Relaxed structures from a DFT study of interstitial W in RuSi (P213)

They can include metastable forms and reference structures, such as a clean host or a free molecule. Learned potentials proposed many of the starting structures, and made any amorphous part.

A periodic cell (Ru36Si36W, charge +4), relaxed in r2SCAN:
73
Lattice="0 -4.7051 -9.4102 -9.4102 0 4.7051 -4.7051 9.4102 0" pbc="T T T"
Ru -5.259 2.914 -7.612
Si -2.776 -2.772 -7.492
Si -5.131 0.43 -6.656
Si -5.124 5.143 -6.691
Si -5.178 -4.321 -6.634
Ru -2.796 -0.413 -6.63
Ru -7.591 -0.527 -6.478
Ru -7.627 4.143 -6.542
Ru -6.954 -3 -5.595
Ru -1.803 -2.89 -5.274
Si -4.029 -1.694 -5.345
Ru -6.483 1.799 -5.255
Ru -11.22 1.76 -5.248
Si -9.017 2.667 -5.203
Si -4.228 2.752 -5.152
Si -9.105 -1.854 -5.119
Si -6.287 4.232 -4.543
Si -11.364 -0.424 -4.318
Si -1.912 -0.395 -4.297
Si -11.499 4.109 -4.28
Ru -8.929 -4.156 -4.187
Si -6.64 -0.408 -4.233
Ru -4.127 0.576 -4.163
Ru -4.118 5.248 -4.19
W -5.365 -3.029 -4.058
Ru -8.827 0.541 -4.149
Ru -8.498 4.809 -4.084
Ru -9.99 -1.812 -2.924
Ru -9.941 2.847 -2.901
Ru -5.246 2.934 -2.895
Ru -5.304 7.568 -2.913
Si -12.19 1.963 -2.794
Si -7.464 1.956 -2.77
Si -2.727 1.974 -2.811
Si -7.497 6.584 -2.743
Si -7.646 -2.772 -2.643
Ru -5.312 -1.462 -2.496
Si -9.833 0.43 -1.952
Si -5.116 5.137 -1.962
Si -4.882 0.753 -1.871
Ru -7.697 -0.568 -1.759
Ru -2.875 -0.577 -1.79
Ru -12.299 4.175 -1.823
Ru -2.908 4.16 -1.806
Si -9.825 4.986 -1.759
Ru -7.614 4.12 -1.691
Ru -11.202 1.823 -0.559
Ru -6.504 1.796 -0.56
Ru -1.829 1.805 -0.589
Ru -11.2 6.513 -0.508
Ru -6.519 6.494 -0.546
Si -9.023 -1.921 -0.378
Si -9.009 2.729 -0.432
Si -4.271 2.829 -0.365
Si -4.345 7.446 -0.431
Si -8.92 7.465 -0.301
Si -6.651 -0.419 0.415
Si -11.334 4.282 0.418
Si -6.631 8.998 0.405
Si -6.596 4.338 0.462
Ru -4.174 5.275 0.537
Ru -8.874 0.53 0.573
Ru -4.151 0.55 0.559
Ru -8.843 5.257 0.596
Si -7.528 2.133 1.605
Ru -9.955 2.916 1.796
Ru -5.229 2.884 1.817
Ru -9.983 7.609 1.82
Si -12.177 6.6 1.936
Si -7.452 6.639 1.94
Si -9.843 0.384 2.775
Si -9.817 5.121 2.78
Ru -12.373 8.743 2.916

A periodic cell (Ru36Si36W, charge +2), relaxed in r2SCAN:
73
Lattice="0 -4.7051 -9.4102 -9.4102 0 4.7051 -4.7051 9.4102 0" pbc="T T T"
Ru -5.219 2.937 -7.7
Si -2.812 -2.79 -7.496
Si -5.015 -4.418 -6.776
Si -5.117 0.401 -6.658
Si -5.191 5.077 -6.702
Ru -7.558 4.175 -6.575
Ru -2.893 -0.556 -6.506
Ru -7.553 -0.581 -6.386
Ru -6.271 -3.137 -5.437
Si -9.615 -1.603 -5.375
Ru -6.458 1.92 -5.371
Ru -1.781 -2.9 -5.28
Ru -11.168 1.813 -5.246
Si -4.215 -1.986 -5.141
Si -8.948 2.817 -5.125
Si -4.258 2.792 -5.119
Ru -8.797 -4.048 -4.258
Si -1.909 -0.429 -4.295
Si -11.322 4.231 -4.32
Si -6.578 4.286 -4.332
W -7.608 -1.806 -4.184
Si -11.411 -0.325 -4.206
Ru -4.101 0.552 -4.188
Ru -4.15 5.278 -4.151
Ru -8.865 0.597 -4.126
Ru -8.765 5.2 -4.142
Si -6.396 0.195 -3.964
Ru -5.341 -1.817 -3
Ru -10.014 -1.815 -2.923
Ru -9.963 2.919 -2.897
Ru -5.279 2.861 -2.899
Ru -5.271 7.591 -2.889
Si -12.179 1.948 -2.774
Si -2.803 1.936 -2.802
Si -7.46 6.591 -2.771
Si -7.553 2.006 -2.688
Si -7.821 -2.998 -2.189
Si -9.858 0.416 -1.907
Si -5.06 0.392 -1.87
Si -9.781 5.123 -1.938
Si -5.1 5.077 -1.947
Ru -2.917 -0.635 -1.827
Ru -7.631 -0.545 -1.773
Ru -12.305 4.144 -1.775
Ru -7.596 4.146 -1.771
Ru -2.866 4.16 -1.776
Ru -1.916 1.687 -0.618
Ru -11.203 1.78 -0.574
Ru -6.473 6.466 -0.57
Ru -6.516 1.773 -0.541
Si -4.297 2.746 -0.463
Ru -11.107 6.453 -0.476
Si -4.269 7.457 -0.467
Si -8.989 2.752 -0.419
Si -8.921 7.405 -0.429
Si -9.044 -1.856 -0.318
Si -6.63 -0.442 0.433
Si -11.355 4.27 0.438
Si -6.592 4.271 0.414
Si -6.653 8.918 0.358
Ru -4.158 0.497 0.488
Ru -8.851 0.541 0.58
Ru -8.771 5.223 0.575
Ru -4.144 5.273 0.558
Ru -5.215 2.895 1.742
Ru -9.997 2.89 1.754
Ru -9.926 7.548 1.784
Si -7.439 1.935 1.91
Si -12.152 6.593 1.95
Si -7.415 6.656 1.854
Si -9.783 5.194 2.716
Si -9.81 0.379 2.78
Ru -12.289 8.801 2.869

A periodic cell (Ru36Si36W, charge +3, atomic moments summing to 1 μB), relaxed in r2SCAN:
73
Lattice="0 -4.7051 -9.4102 -9.4102 0 4.7051 -4.7051 9.4102 0" pbc="T T T"
Ru -5.215 2.937 -7.701
Si -2.813 -2.784 -7.495
Si -5.017 -4.417 -6.77
Si -5.116 0.399 -6.668
Si -5.194 5.073 -6.697
Ru -7.559 4.165 -6.568
Ru -2.897 -0.552 -6.505
Ru -7.534 -0.616 -6.394
Ru -6.275 -3.105 -5.452
Si -9.612 -1.598 -5.374
Ru -6.444 1.916 -5.379
Ru -1.79 -2.902 -5.281
Ru -11.174 1.813 -5.25
Si -4.212 -1.977 -5.135
Si -8.958 2.814 -5.128
Si -4.253 2.793 -5.119
Si -1.913 -0.426 -4.294
Si -11.313 4.242 -4.328
Si -6.585 4.287 -4.329
Ru -8.779 -4.042 -4.234
W -7.619 -1.797 -4.159
Si -11.414 -0.324 -4.207
Ru -4.106 0.552 -4.181
Ru -4.142 5.283 -4.159
Ru -8.866 0.599 -4.133
Ru -8.782 5.207 -4.146
Si -6.397 0.198 -3.965
Ru -5.347 -1.833 -2.993
Ru -10.018 -1.81 -2.917
Ru -9.966 2.913 -2.898
Ru -5.277 2.867 -2.906
Ru -5.272 7.588 -2.891
Si -12.182 1.943 -2.778
Si -2.802 1.936 -2.801
Si -7.461 6.59 -2.776
Si -7.553 2.005 -2.687
Si -7.828 -3.001 -2.163
Si -5.099 5.083 -1.952
Si -9.857 0.422 -1.909
Si -5.065 0.388 -1.871
Si -9.783 5.116 -1.939
Ru -2.921 -0.636 -1.833
Ru -7.626 -0.544 -1.764
Ru -12.298 4.137 -1.781
Ru -7.597 4.146 -1.773
Ru -2.869 4.156 -1.778
Ru -1.905 1.683 -0.619
Ru -11.208 1.785 -0.574
Ru -6.477 6.469 -0.571
Ru -6.511 1.772 -0.542
Si -4.291 2.745 -0.465
Ru -11.094 6.447 -0.471
Si -4.269 7.456 -0.471
Si -8.996 2.756 -0.424
Si -8.913 7.403 -0.422
Si -9.059 -1.848 -0.324
Si -6.63 -0.441 0.441
Si -11.352 4.267 0.439
Si -6.587 4.27 0.41
Si -6.654 8.915 0.358
Ru -4.153 0.504 0.493
Ru -8.856 0.547 0.573
Ru -8.771 5.213 0.591
Ru -4.149 5.273 0.553
Ru -5.208 2.887 1.739
Ru -9.997 2.889 1.757
Ru -9.925 7.549 1.785
Si -7.432 1.925 1.889
Si -12.156 6.601 1.949
Si -7.41 6.655 1.852
Si -9.784 5.191 2.725
Si -9.809 0.376 2.775
Ru -12.291 8.81 2.87

A periodic cell (Ru36Si36W, charge +3, atomic moments summing to 1 μB), relaxed in r2SCAN:
73
Lattice="0 -4.7051 -9.4102 -9.4102 0 4.7051 -4.7051 9.4102 0" pbc="T T T"
Ru -5.214 2.912 -7.652
Si -2.734 -2.74 -7.489
Si -5.069 0.459 -6.658
Si -5.125 5.124 -6.654
Ru -7.62 -0.443 -6.551
Ru -2.913 -0.573 -6.476
Ru -7.624 4.172 -6.525
Ru -6.623 -2.927 -5.385
W -10.019 4.439 -5.351
Ru -1.749 -2.919 -5.297
Ru -11.154 1.817 -5.302
Ru -6.436 1.811 -5.266
Si -8.75 2.441 -5.225
Si -4.275 -2.079 -5.138
Si -8.991 -1.834 -5.144
Si -4.233 2.751 -5.091
Si -6.425 4.21 -4.365
Si -11.31 -0.415 -4.323
Si -6.595 -0.446 -4.345
Si -1.935 -0.413 -4.294
Ru -8.938 -4.058 -4.157
Ru -4.127 0.542 -4.153
Ru -4.146 5.238 -4.159
Ru -8.806 0.501 -4.101
Si -11.897 3.934 -4.06
Ru -8.428 5.24 -3.938
Ru -5.252 -1.83 -2.955
Ru -9.903 2.926 -2.965
Ru -9.966 -1.769 -2.916
Ru -5.224 2.846 -2.858
Ru -5.244 7.595 -2.948
Si -7.454 -2.755 -2.826
Si -2.767 1.949 -2.794
Si -12.146 1.86 -2.732
Si -7.434 1.889 -2.688
Si -7.416 6.78 -2.675
Si -5.103 0.382 -1.958
Si -9.825 0.401 -1.913
Si -9.726 5.123 -1.921
Si -5.129 5.088 -1.938
Ru -7.606 -0.57 -1.836
Ru -2.84 -0.493 -1.803
Ru -12.305 4.151 -1.77
Ru -2.88 4.19 -1.829
Ru -7.529 4.064 -1.667
Ru -11.206 1.798 -0.585
Ru -1.75 1.876 -0.604
Ru -11.215 6.501 -0.591
Si -8.999 -1.961 -0.46
Ru -6.456 1.68 -0.453
Si -4.254 2.804 -0.451
Ru -6.501 6.503 -0.546
Si -4.348 7.4 -0.515
Si -8.989 7.512 -0.476
Si -9.01 2.756 -0.447
Si -6.838 -0.614 0.327
Si -11.331 4.319 0.407
Si -6.538 9.034 0.387
Ru -8.899 0.553 0.539
Ru -3.98 0.603 0.471
Si -6.628 4.343 0.477
Ru -8.867 5.327 0.523
Ru -4.077 5.273 0.521
Ru -9.981 2.937 1.753
Ru -5.22 2.976 1.758
Ru -9.974 7.676 1.75
Si -5.673 0.714 1.918
Si -7.637 2.133 1.85
Si -12.185 6.608 1.894
Si -7.417 6.678 1.875
Si -9.869 0.429 2.732
Si -9.853 5.132 2.689
Ru -12.392 8.825 2.875

A periodic cell (Ru36Si36W, charge +2), relaxed in r2SCAN:
73
Lattice="0 -4.7051 -9.4102 -9.4102 0 4.7051 -4.7051 9.4102 0" pbc="T T T"
Ru -5.282 2.995 -7.659
Si -2.794 -2.741 -7.466
Si -4.924 0.87 -6.922
Si -5.127 5.164 -6.654
Si -5.121 -4.29 -6.64
Ru -2.997 -0.556 -6.476
Ru -7.621 4.142 -6.491
Si -5.574 -0.756 -5.674
Ru -6.435 -2.892 -5.25
Ru -6.49 1.739 -5.293
Ru -11.268 1.846 -5.299
Ru -1.819 -2.939 -5.223
Si -9.002 -1.903 -5.085
Si -9.064 2.828 -5.12
Si -4.287 2.785 -5.073
Si -3.998 -2.088 -4.81
Si -11.345 -0.413 -4.32
Si -6.642 4.236 -4.296
Si -11.364 4.286 -4.292
Ru -8.856 -4.112 -4.17
Si -1.959 -0.393 -4.246
Ru -9.047 0.622 -4.171
Ru -4.206 0.491 -4.085
Ru -8.829 5.168 -4.084
Ru -4.186 5.246 -4.116
W -6.985 -0.489 -3.882
Ru -9.995 -1.803 -2.863
Ru -9.998 2.917 -2.876
Ru -5.29 2.877 -2.905
Ru -5.311 7.613 -2.884
Si -7.501 1.917 -2.759
Si -12.15 1.987 -2.826
Si -7.518 -2.811 -2.691
Ru -5.22 -1.919 -2.727
Si -2.796 1.916 -2.739
Si -7.464 6.585 -2.676
Si -9.917 0.396 -1.886
Si -5.173 0.397 -1.903
Si -5.153 5.098 -1.923
Ru -7.63 4.115 -1.765
Ru -2.928 4.145 -1.808
Ru -12.359 4.163 -1.791
Si -9.847 5.077 -1.846
Ru -2.925 -0.548 -1.748
Ru -7.605 -0.553 -1.54
Ru -11.296 1.79 -0.549
Ru -6.548 1.781 -0.531
Ru -1.812 1.826 -0.534
Si -4.314 2.753 -0.484
Ru -11.26 6.457 -0.49
Ru -6.537 6.489 -0.522
Si -4.338 7.546 -0.473
Si -9.054 -1.965 -0.357
Si -9.065 2.769 -0.406
Si -9.023 7.468 -0.375
Si -11.402 4.268 0.428
Si -6.706 4.285 0.411
Ru -4.116 5.329 0.434
Si -6.682 9.049 0.412
Si -6.65 -0.352 0.577
Ru -8.948 0.576 0.571
Ru -4.174 0.583 0.582
Ru -8.908 5.251 0.572
Ru -5.269 2.943 1.687
Ru -10.042 2.903 1.782
Ru -9.975 7.614 1.811
Si -7.501 1.925 1.894
Si -12.217 6.682 1.915
Si -7.508 6.67 1.914
Si -9.871 0.429 2.791
Ru -7.716 4.128 2.823
Si -9.93 5.113 2.756
Ru -12.325 8.915 2.887

A periodic cell (Ru36Si36W, charge +2), relaxed in r2SCAN:
73
Lattice="0 -4.7051 -9.4102 -9.4102 0 4.7051 -4.7051 9.4102 0" pbc="T T T"
Si -2.028 -0.429 -8.913
Ru -5.299 2.885 -7.599
Si -2.839 -2.777 -7.414
Si -5.143 -4.395 -6.577
Si -5.114 0.452 -6.626
Si -5.143 5.055 -6.586
Ru -7.653 -0.59 -6.474
Ru -2.903 -0.546 -6.471
Ru -7.637 4.121 -6.467
Ru -6.48 -2.934 -5.317
Ru -1.838 -2.957 -5.238
Ru -11.196 1.718 -5.226
Ru -6.549 1.76 -5.244
Si -4.282 -1.953 -5.119
Si -9.012 2.732 -5.103
Si -4.315 2.735 -5.136
Si -9.226 -1.66 -4.933
Si -6.673 -0.44 -4.302
Si -6.657 4.257 -4.27
Si -1.938 -0.443 -4.227
Ru -4.178 0.533 -4.19
Si -11.311 4.267 -4.25
Ru -4.111 5.082 -4.204
Ru -8.898 -4.144 -4.123
Ru -8.872 0.543 -4.088
Ru -8.867 5.242 -4.124
Ru -5.069 7.392 -3.05
Ru -5.35 -1.849 -2.948
Ru -9.957 2.873 -2.887
Ru -5.284 2.864 -2.909
Ru -10.014 -1.815 -2.801
Si -12.163 1.898 -2.758
Si -7.508 1.98 -2.781
Si -7.5 6.716 -2.797
Si -7.497 -2.817 -2.742
Si -2.805 1.857 -2.734
Si -5.338 0.431 -2.071
Si -5.112 5.091 -1.956
Si -9.825 0.385 -1.86
Si -9.824 5.089 -1.934
Ru -7.627 -0.577 -1.751
W -0.908 -0.098 -1.839
Ru -12.306 4.097 -1.844
Ru -2.932 4.095 -1.766
Ru -7.599 4.17 -1.784
Ru -3.272 -0.492 -1.741
Ru -6.524 1.815 -0.589
Ru -11.205 6.429 -0.559
Ru -6.516 6.594 -0.618
Si -8.949 -2.11 -0.506
Ru -11.189 1.765 -0.532
Ru -1.931 1.814 -0.413
Si -4.29 2.716 -0.417
Si -9.016 2.775 -0.419
Si -9.048 7.406 -0.359
Si -4.298 7.481 -0.394
Si -6.623 -0.45 0.431
Si -11.324 4.214 0.374
Si -6.578 4.411 0.375
Si -6.783 8.954 0.517
Ru -8.82 0.529 0.635
Ru -8.847 5.199 0.572
Ru -4.18 5.287 0.554
Ru -4.254 0.525 0.659
Si -7.283 2.176 1.563
Ru -5.211 2.973 1.769
Ru -9.98 7.507 1.83
Ru -10.027 2.835 1.86
Si -12.166 6.498 1.934
Si -7.509 6.612 1.966
Si -9.87 5.085 2.755
Ru -12.221 8.725 2.944
Si -8.579 1.363 3.107

A periodic cell (Ru36Si36W, charge +4), relaxed in r2SCAN:
73
Lattice="0 -4.7051 -9.4102 -9.4102 0 4.7051 -4.7051 9.4102 0" pbc="T T T"
Ru -5.21 2.922 -7.641
Si -2.729 -2.74 -7.49
Si -5.067 0.458 -6.656
Si -5.126 5.132 -6.653
Ru -2.913 -0.572 -6.48
Ru -7.63 -0.444 -6.54
Ru -7.629 4.178 -6.525
Ru -6.627 -2.933 -5.382
W -10.02 4.439 -5.351
Ru -1.753 -2.915 -5.294
Ru -11.156 1.818 -5.301
Ru -6.443 1.804 -5.274
Si -8.753 2.445 -5.226
Si -4.273 -2.079 -5.136
Si -8.995 -1.842 -5.143
Si -4.236 2.75 -5.091
Si -6.425 4.212 -4.369
Si -6.59 -0.45 -4.346
Si -11.31 -0.415 -4.324
Si -1.933 -0.417 -4.294
Ru -8.925 -4.063 -4.156
Ru -4.123 0.54 -4.154
Ru -4.144 5.239 -4.165
Ru -8.793 0.508 -4.108
Si -11.897 3.922 -4.055
Ru -8.427 5.235 -3.937
Ru -5.249 -1.828 -2.956
Ru -9.906 2.92 -2.964
Ru -9.963 -1.765 -2.917
Ru -5.227 2.847 -2.867
Ru -5.239 7.593 -2.946
Si -7.453 -2.751 -2.823
Si -2.768 1.949 -2.793
Si -12.148 1.852 -2.728
Si -7.433 1.892 -2.684
Si -7.409 6.773 -2.674
Si -5.104 0.382 -1.958
Si -9.821 0.404 -1.916
Si -9.727 5.122 -1.92
Si -5.129 5.089 -1.942
Ru -7.603 -0.569 -1.835
Ru -2.846 -0.498 -1.804
Ru -12.305 4.15 -1.77
Ru -2.882 4.186 -1.828
Ru -7.529 4.07 -1.668
Ru -11.208 1.799 -0.582
Ru -1.75 1.866 -0.605
Ru -11.215 6.493 -0.591
Si -9 -1.959 -0.461
Ru -6.453 1.685 -0.452
Ru -6.497 6.505 -0.54
Si -4.346 7.398 -0.515
Si -8.991 7.51 -0.475
Si -9.01 2.759 -0.449
Si -4.258 2.807 -0.447
Si -6.839 -0.609 0.326
Si -11.33 4.315 0.409
Si -6.538 9.028 0.385
Ru -8.902 0.555 0.535
Ru -3.979 0.604 0.47
Si -6.623 4.345 0.475
Ru -8.865 5.326 0.524
Ru -4.08 5.27 0.522
Ru -9.979 7.679 1.746
Si -7.638 2.134 1.847
Ru -9.978 2.936 1.752
Ru -5.226 2.979 1.769
Si -5.671 0.715 1.917
Si -12.188 6.612 1.894
Si -7.421 6.684 1.872
Si -9.873 0.43 2.722
Si -9.858 5.133 2.686
Ru -12.393 8.836 2.881

A periodic cell (Ru80Si80W, charge +4), relaxed in r2SCAN:
161
Lattice="4.7051 9.4102 9.4102 9.4102 -4.7051 9.4102 4.7051 9.4102 -9.4102" pbc="T T T"
Ru 6.45 8.877 -6.482
Si 5.331 7.122 -5.221
Si 7.679 8.933 -4.334
Si 7.472 13.692 -4.28
Ru 5.303 5.188 -4.077
Ru 5.671 9.97 -3.921
Ru 4.185 7.642 -2.961
Ru 8.89 7.564 -2.873
Ru 8.893 12.346 -2.897
Si 6.664 6.625 -2.705
Si 6.731 11.482 -2.653
Si 4.315 5.094 -1.873
Si 8.97 5.099 -1.942
Si 9.001 9.793 -1.89
Si 9.009 14.548 -1.927
Ru 6.509 4.12 -1.761
Ru 6.565 8.803 -1.668
Ru 11.221 8.803 -1.746
Ru 2.967 1.804 -0.578
Ru 12.322 6.42 -0.466
Ru 7.629 6.457 -0.523
Ru 7.632 11.226 -0.517
Si 5.148 2.756 -0.391
Si 5.139 7.457 -0.389
Si 9.799 7.463 -0.403
Si 9.838 12.194 -0.406
Si 11.979 4.098 0.327
Si 2.782 4.29 0.434
Si 7.452 4.268 0.441
Si 12.176 9.04 0.438
Si 7.465 13.698 0.428
Ru 0.704 0.592 0.483
Si 7.486 9.032 0.479
Ru 9.914 5.236 0.588
Ru 5.262 5.256 0.583
Ru 5.267 9.978 0.582
Ru 9.969 9.999 0.552
Ru 9.958 14.711 0.567
Ru 4.162 2.911 1.8
Ru 8.812 2.859 1.785
Ru 4.147 7.615 1.804
Ru 8.83 7.634 1.812
Ru 13.561 7.686 1.777
Ru 8.854 12.332 1.803
Ru 8.825 17.092 1.782
Si 1.985 1.937 1.945
Si 6.622 6.654 1.945
Si 11.163 6.833 1.874
Si 6.639 11.355 1.95
Si 11.346 11.366 1.946
Si 11.38 16.065 1.914
Si 6.616 1.923 1.954
Si 13.134 5.41 1.953
Si 8.971 14.498 2.74
Si 4.314 0.416 2.767
Si 4.287 5.108 2.785
Si 8.902 5.101 2.766
Si 8.976 9.867 2.759
Si 13.725 9.868 2.791
Ru 6.495 4.141 2.936
Ru 11.095 4.091 2.915
Ru 6.486 8.864 2.93
Ru 11.169 8.941 2.916
Ru 11.197 13.571 2.917
Ru 12.162 6.449 4.034
Ru 2.981 1.785 4.146
Ru 12.339 1.79 4.134
W 13.478 4.424 4.105
Ru 7.588 6.523 4.149
Ru 7.577 1.753 4.164
Si 9.71 2.665 4.209
Ru 7.615 11.218 4.155
Ru 12.322 11.217 4.154
Ru 12.354 15.894 4.166
Si 5.148 2.758 4.315
Si 14.531 7.325 4.282
Si 5.11 7.478 4.3
Si 9.771 7.556 4.288
Si 9.834 12.171 4.297
Si 14.54 12.165 4.301
Si 7.472 -0.454 5.149
Si 7.449 4.304 5.141
Si 7.469 9.017 5.127
Si 12.169 8.99 5.107
Si 7.478 13.67 5.123
Si 12.207 13.66 5.117
Ru 5.287 0.531 5.318
Ru 9.98 0.538 5.269
Ru 5.267 5.278 5.286
Ru 9.855 5.341 5.291
Ru 5.269 9.979 5.279
Ru 9.974 9.986 5.279
Ru 14.672 9.958 5.266
Ru 14.69 14.649 5.268
Si 11.569 3.882 5.372
Ru 13.542 7.586 6.446
Ru 8.855 -1.815 6.542
Ru 8.865 2.915 6.479
Ru 4.144 7.626 6.51
Ru 8.833 7.647 6.504
Ru 8.857 12.324 6.51
Ru 13.553 12.304 6.5
Si 6.646 6.653 6.65
Si 11.34 6.656 6.62
Si 16.053 11.33 6.627
Si 6.656 -2.815 6.689
Si 11.357 1.836 6.724
Si 6.656 1.946 6.66
Si 6.659 11.343 6.651
Si 11.351 11.341 6.65
Si 13.672 9.787 7.447
Si 9.001 0.404 7.483
Si 8.963 5.122 7.511
Si 13.787 5.119 7.51
Si 9.02 9.832 7.476
Ru 11.219 -0.56 7.63
Ru 6.517 4.16 7.639
Ru 11.203 8.834 7.616
Ru 6.516 8.858 7.609
Ru 15.908 8.896 7.639
Ru 15.876 13.533 7.585
Ru 11.188 4.136 7.664
Ru 7.632 1.796 8.839
Ru 12.334 6.474 8.829
Ru 12.318 11.168 8.844
Ru 12.344 1.795 8.858
Ru 7.62 6.515 8.866
Ru 17.007 11.211 8.868
Si 9.838 -1.914 8.982
Si 9.819 2.771 9.024
Si 5.124 7.485 8.969
Si 9.839 7.463 9.001
Si 14.525 7.473 8.993
Si 14.484 12.141 8.972
Si 7.468 4.308 9.848
Si 7.574 8.997 9.792
Si 12.176 8.968 9.82
Si 12.19 4.303 9.862
Ru 9.993 0.577 9.979
Ru 9.973 5.269 9.981
Ru 9.985 9.947 9.978
Ru 14.658 9.946 9.969
Ru 8.843 2.921 11.214
Ru 8.857 7.614 11.22
Ru 13.542 7.603 11.202
Si 16.023 11.291 11.325
Si 11.359 1.932 11.363
Si 11.348 6.632 11.364
Si 9.014 5.113 12.182
Si 13.698 5.117 12.188
Si 13.666 9.789 12.173
Ru 11.186 -0.597 12.349
Ru 11.21 4.133 12.331
Ru 11.197 8.832 12.345
Ru 15.896 8.854 12.323
Ru 12.323 1.776 13.564
Ru 12.333 6.491 13.573
Si 9.877 7.438 13.731
Si 14.526 7.47 13.72
Si 12.188 4.281 14.526
Si 13.713 5.123 16.883

A periodic cell (Ru80Si80W, charge +2), relaxed in r2SCAN:
161
Lattice="4.7051 9.4102 9.4102 9.4102 -4.7051 9.4102 4.7051 9.4102 -9.4102" pbc="T T T"
Ru 6.501 8.85 -6.515
Si 4.987 7.597 -5.192
Ru 5.074 5.413 -4.37
Si 7.452 8.98 -4.301
Si 7.513 13.663 -4.301
Ru 5.263 9.972 -4.161
Ru 4.138 7.623 -2.921
Ru 8.817 7.607 -2.927
Ru 8.853 12.308 -2.906
Si 6.614 6.607 -2.753
Si 6.649 11.327 -2.76
Si 8.93 5.105 -1.894
Si 4.383 5.156 -1.934
Si 8.978 9.803 -1.946
Si 8.99 14.516 -1.923
Ru 11.182 8.834 -1.794
Ru 6.484 8.851 -1.803
Ru 6.588 4.119 -1.445
Ru 2.912 1.798 -0.58
Ru 12.32 6.497 -0.553
Ru 7.625 11.178 -0.558
Ru 7.603 6.561 -0.515
Si 5.093 2.729 -0.366
Si 5.117 7.495 -0.386
Si 9.81 7.497 -0.389
Si 9.814 12.167 -0.423
Si 2.779 4.304 0.409
Si 12.153 4.315 0.432
Si 7.468 8.986 0.412
Si 12.172 8.989 0.401
Si 7.465 13.692 0.43
Ru 9.939 14.686 0.547
Ru 0.56 0.581 0.557
Si 7.534 4.419 0.633
Ru 5.255 5.311 0.645
Ru 9.953 5.299 0.577
Ru 5.274 9.963 0.572
Ru 9.967 9.965 0.554
Ru 4.135 2.913 1.808
Ru 8.87 2.905 1.833
Ru 13.557 7.628 1.78
Ru 4.1 7.652 1.821
Ru 8.847 7.652 1.832
Ru 8.827 12.312 1.777
Ru 8.831 17.056 1.783
Si 1.936 1.947 1.936
Si 6.651 1.935 1.944
Si 11.344 6.668 1.944
Si 11.354 11.318 1.893
Si 11.314 16.086 1.902
Si 6.635 6.681 1.975
Si 6.646 11.33 1.964
Si 13.707 9.812 2.743
Si 8.897 14.555 2.732
Si 4.304 0.443 2.781
Si 4.291 5.097 2.798
Si 8.998 5.15 2.796
Si 13.691 5.149 2.753
Si 9.008 9.848 2.777
Ru 11.142 13.538 2.796
Ru 11.184 4.208 2.907
Ru 6.487 8.865 2.937
Ru 11.223 8.88 2.908
Ru 6.504 4.139 2.953
Si 13.225 13.356 3.844
Ru 2.907 1.786 4.146
Ru 12.178 1.861 4.102
Ru 12.329 6.522 4.147
Ru 12.329 15.854 4.097
Ru 7.608 1.775 4.152
Ru 7.606 6.51 4.164
Ru 7.638 11.215 4.168
Ru 12.389 11.196 4.167
Si 5.12 2.75 4.302
Si 9.814 2.771 4.285
Si 5.127 7.488 4.317
Si 9.82 7.5 4.289
Si 14.536 7.467 4.291
Si 9.848 12.198 4.284
Si 14.862 12.011 4.568
Si 7.464 -0.42 5.127
Si 7.466 4.302 5.14
Si 12.161 4.304 5.109
Si 7.472 9.016 5.133
Si 12.19 8.966 5.129
Si 7.471 13.73 5.105
Ru 5.255 0.548 5.267
Ru 9.946 0.546 5.279
Ru 5.258 5.269 5.282
Ru 9.967 5.295 5.263
Ru 14.731 9.871 5.316
Ru 5.26 9.988 5.273
Ru 10.001 9.985 5.262
Ru 14.631 14.629 5.339
W 11.727 13.64 5.58
Ru 8.837 -1.793 6.503
Ru 8.85 2.921 6.486
Ru 4.131 7.625 6.511
Ru 8.848 7.637 6.497
Ru 13.564 7.601 6.511
Ru 8.936 12.387 6.506
Si 6.644 1.93 6.629
Si 11.356 1.928 6.623
Si 11.356 6.642 6.641
Si 6.643 6.655 6.638
Si 6.692 11.375 6.61
Ru 13.609 12.195 6.641
Si 6.638 -2.773 6.67
Si 16.08 11.292 6.732
Si 11.327 11.289 6.761
Si 8.992 5.129 7.445
Si 9.002 0.399 7.475
Si 13.708 5.119 7.456
Si 9.004 9.842 7.464
Si 13.721 9.769 7.548
Ru 11.218 -0.562 7.61
Ru 6.49 4.135 7.609
Ru 11.22 4.145 7.58
Ru 11.213 8.842 7.617
Ru 15.924 8.817 7.649
Ru 6.487 8.861 7.608
Ru 15.888 13.548 7.659
Ru 7.612 1.773 8.824
Ru 12.34 1.791 8.838
Ru 7.595 6.499 8.836
Ru 12.356 6.496 8.837
Si 9.835 2.751 8.919
Si 9.798 7.51 8.938
Ru 12.332 11.124 8.93
Ru 17.029 11.201 8.878
Si 9.825 -1.927 8.98
Si 5.111 7.49 8.991
Si 14.553 7.455 9.024
Si 14.517 12.159 9.036
Si 7.433 4.285 9.778
Si 12.213 4.283 9.776
Ru 10.026 5.303 9.835
Si 12.161 8.945 9.848
Si 7.451 9.017 9.788
Ru 9.977 0.578 9.96
Ru 9.963 9.959 9.978
Ru 14.684 9.95 10.008
Ru 8.846 2.946 11.115
Ru 13.564 7.6 11.224
Ru 8.849 7.684 11.17
Si 11.336 1.957 11.345
Si 11.394 6.648 11.314
Si 16.017 11.401 11.323
Si 9.093 5.49 11.843
Si 13.694 5.133 12.193
Si 13.697 9.811 12.202
Ru 11.202 -0.555 12.321
Ru 11.111 4.158 12.34
Ru 11.193 8.832 12.324
Ru 15.891 8.828 12.341
Ru 12.344 1.794 13.574
Ru 12.283 6.483 13.57
Si 9.834 7.471 13.73
Si 14.507 7.475 13.714
Si 12.179 4.316 14.569
Si 13.695 5.132 16.886
